Relaxed structures: CdO

Films of CdO were cut with (0001), (10-10), (11-20) or (10-11) faces. Each has the bulk's composition, and bare surfaces. The in-plane lattice was held at the bulk's, and all atoms relaxed.

CdO (P63/mmc), relaxed in HSE06:
{"group": "P6_3/mmc", "cell": {"a": 3.857, "c": 4.76}, "sites": [["Cd", "2c", "1/3", "2/3", 0.25], ["O", "2d", "1/3", "2/3", 0.75]]}

CdO (P63/mmc), relaxed in PBEsol:
{"group": "P6_3/mmc", "cell": {"a": 3.847, "c": 4.732}, "sites": [["Cd", "2c", "1/3", "2/3", 0.25], ["O", "2d", "1/3", "2/3", 0.75]]}

The (0001) surface of CdO (P63/mmc), 9.5 Å film, relaxed in HSE06:
8
Lattice="3.8569 0 0 -1.9284 3.3402 0 0 0 20.118" pbc="T T F"
Cd 1.928 1.113 6.511
O 0 2.227 6.49
O 1.928 1.113 8.872
Cd 0 2.227 8.867
O 0 2.227 11.246
Cd 1.928 1.113 11.251
O 1.928 1.113 13.628
Cd 0 2.227 13.607

The (0001) surface of CdO (P63/mmc), 9.5 Å film, relaxed in PBEsol:
8
Lattice="3.8469 0 0 -1.9235 3.3316 0 0 0 20.118" pbc="T T F"
Cd 1.923 1.111 6.534
O 0 2.221 6.505
O 1.923 1.111 8.882
Cd 0 2.221 8.872
Cd 1.923 1.111 11.246
O 0 2.221 11.236
O 1.923 1.111 13.613
Cd 0 2.221 13.584

The (0001) surface of CdO (P63/mmc), 9.5 Å film, relaxed in r2SCAN:
8
Lattice="3.8663 0 0 -1.9331 3.3483 0 0 0 20.118" pbc="T T F"
Cd 1.933 1.116 6.528
O 0 2.232 6.505
O 1.933 1.116 8.879
Cd 0 2.232 8.873
Cd 1.933 1.116 11.245
O 0 2.232 11.239
O 1.933 1.116 13.613
Cd 0 2.232 13.59

The (10-10) surface of CdO (P63/mmc), 10.0 Å film, relaxed in HSE06:
12
Lattice="3.8569 0 0 0 4.7604 0 0 0 20.795" pbc="T T F"
O 1.928 1.19 6.554
Cd 1.928 3.57 6.625
Cd 0 1.19 7.586
O 0 3.57 7.612
O 0 1.19 9.849
Cd 0 3.57 9.863
Cd 1.928 1.19 10.932
O 1.928 3.57 10.946
O 1.928 1.19 13.183
Cd 1.928 3.57 13.209
Cd 0 1.19 14.17
O 0 3.57 14.241

The (10-10) surface of CdO (P63/mmc), 10.0 Å film, relaxed in PBEsol:
12
Lattice="3.8469 0 0 0 4.7318 0 0 0 20.795" pbc="T T F"
O 1.923 1.183 6.553
Cd 1.923 3.549 6.637
Cd 0 1.183 7.595
O 0 3.549 7.622
O 0 1.183 9.85
Cd 0 3.549 9.865
Cd 1.923 1.183 10.93
O 1.923 3.549 10.945
O 1.923 1.183 13.173
Cd 1.923 3.549 13.2
Cd 0 1.183 14.158
O 0 3.549 14.242

The (10-10) surface of CdO (P63/mmc), 10.0 Å film, relaxed in r2SCAN:
12
Lattice="3.8663 0 0 0 4.7338 0 0 0 20.795" pbc="T T F"
O 1.933 1.183 6.537
Cd 1.933 3.55 6.611
Cd 0 1.183 7.583
O 0 3.55 7.608
O 0 1.183 9.847
Cd 0 3.55 9.86
Cd 1.933 1.183 10.935
O 1.933 3.55 10.948
O 1.933 1.183 13.187
Cd 1.933 3.55 13.212
Cd 0 1.183 14.184
O 0 3.55 14.258

The (11-20) surface of CdO (P63/mmc), 9.6 Å film, relaxed in HSE06:
20
Lattice="4.7604 0 0 0 6.6803 0 0 0 20.715" pbc="T T F"
O 1.19 1.112 6.507
O 3.57 5.568 6.507
Cd 3.57 1.038 6.602
Cd 1.19 5.642 6.602
Cd 1.19 2.218 8.41
O 3.57 2.24 8.432
O 1.19 4.44 8.432
Cd 3.57 4.462 8.41
O 1.19 1.113 10.358
Cd 3.57 1.114 10.358
Cd 1.19 5.567 10.358
O 3.57 5.568 10.358
Cd 1.19 2.218 12.305
O 3.57 2.24 12.283
O 1.19 4.44 12.283
Cd 3.57 4.462 12.305
Cd 3.57 1.038 14.113
Cd 1.19 5.642 14.113
O 1.19 1.112 14.208
O 3.57 5.568 14.208

The (11-20) surface of CdO (P63/mmc), 9.6 Å film, relaxed in PBEsol:
20
Lattice="4.7318 0 0 0 6.6631 0 0 0 20.715" pbc="T T F"
O 1.183 1.123 6.497
O 3.549 5.54 6.497
Cd 3.549 1.027 6.626
Cd 1.183 5.636 6.626
Cd 1.183 2.204 8.412
O 3.549 2.243 8.441
O 1.183 4.42 8.441
Cd 3.549 4.459 8.412
O 1.183 1.107 10.358
Cd 3.549 1.113 10.358
Cd 1.183 5.55 10.358
O 3.549 5.556 10.358
Cd 1.183 2.204 12.303
O 3.549 2.243 12.274
O 1.183 4.42 12.274
Cd 3.549 4.459 12.303
Cd 3.549 1.027 14.089
Cd 1.183 5.636 14.089
O 1.183 1.123 14.218
O 3.549 5.54 14.218

The (11-20) surface of CdO (P63/mmc), 9.6 Å film, relaxed in r2SCAN:
20
Lattice="4.7338 0 0 0 6.6966 0 0 0 20.715" pbc="T T F"
O 1.183 1.121 6.489
O 3.55 5.576 6.489
Cd 3.55 1.044 6.59
Cd 1.183 5.653 6.59
Cd 1.183 2.221 8.406
O 3.55 2.248 8.429
O 1.183 4.449 8.429
Cd 3.55 4.475 8.406
O 1.183 1.115 10.358
Cd 3.55 1.117 10.358
Cd 1.183 5.579 10.358
O 3.55 5.582 10.358
Cd 1.183 2.221 12.309
O 3.55 2.248 12.286
O 1.183 4.449 12.286
Cd 3.55 4.475 12.309
Cd 3.55 1.044 14.125
Cd 1.183 5.653 14.125
O 1.183 1.121 14.226
O 3.55 5.576 14.226

The (10-11) surface of CdO (P63/mmc), 8.2 Å film, relaxed in HSE06:
12
Lattice="3.8569 0 0 -1.9284 5.8154 0 0 0 20.7397" pbc="T T F"
O 1.928 1.531 6.759
Cd 0 2.144 7.309
Cd 0 5.586 8.007
O 0 0.294 8.901
O 0 3.578 9.089
Cd 1.928 4.141 10.109
Cd 0 1.64 10.631
O 1.928 2.203 11.651
O 1.928 5.487 11.838
Cd 1.928 0.196 12.732
Cd 1.928 3.638 13.43
O 0 4.25 13.98

The (10-11) surface of CdO (P63/mmc), 8.2 Å film, relaxed in PBEsol:
12
Lattice="3.8469 0 0 -1.9235 5.787 0 0 0 20.7397" pbc="T T F"
O 1.923 1.51 6.74
Cd 0 2.12 7.33
Cd 0 5.544 8.011
O 0 0.287 8.906
O 0 3.549 9.089
Cd 1.923 4.111 10.113
Cd 0 1.642 10.627
O 1.923 2.204 11.65
O 1.923 5.466 11.834
Cd 1.923 0.209 12.729
Cd 1.923 3.633 13.41
O 0 4.243 13.999

The (10-11) surface of CdO (P63/mmc), 8.2 Å film, relaxed in r2SCAN:
12
Lattice="3.8663 0 0 -1.9331 5.7982 0 0 0 20.7397" pbc="T T F"
O 1.933 1.515 6.753
Cd 0 2.122 7.322
Cd 0 5.538 7.999
O 0 0.273 8.892
O 0 3.547 9.102
Cd 1.933 4.122 10.123
Cd 0 1.642 10.616
O 1.933 2.217 11.637
O 1.933 5.491 11.848
Cd 1.933 0.226 12.741
Cd 1.933 3.642 13.417
O 0 4.249 13.987
